Relaxed structures: In6Al2N7P

In In6Al2N7P, every In atom was replaced by Ga or Sb. Each began in the structure of In6Al2N7P, and the atoms and the lattice relaxed within its symmetry.

Sb6Al2N7P (Cm), held on the lattice of In6Al2N7P, relaxed in PBE:
{"group": "Cm", "cell": {"a": 24.105, "b": 3.519, "c": 6.13, "beta": 104.73}, "sites": [["Al", "2a", 0.2414, 0, 0.9007], ["Al", "2a", 0.2431, 0.5, 0.3571], ["N", "2a", 0.0297, 0, 0.1833], ["N", "2a", 0.0742, 0.5, 0.5558], ["N", "2a", 0.1604, 0, 0.8619], ["N", "2a", 0.1625, 0.5, 0.2543], ["N", "2a", 0.24, 0, 0.5457], ["N", "2a", 0.2597, 0.5, 0.0558], ["N", "2a", 0.3994, 0.5, 0.853], ["P", "2a", 0.4218, 0, 0.3718], ["Sb", "2a", 0.0028, 0.5, 0.9812], ["Sb", "2a", 0.02, 0, 0.5115], ["Sb", "2a", 0.1189, 0.5, 0.9119], ["Sb", "2a", 0.1457, 0, 0.4323], ["Sb", "2a", 0.3596, 0, 0.9617], ["Sb", "2a", 0.3608, 0.5, 0.502]]}
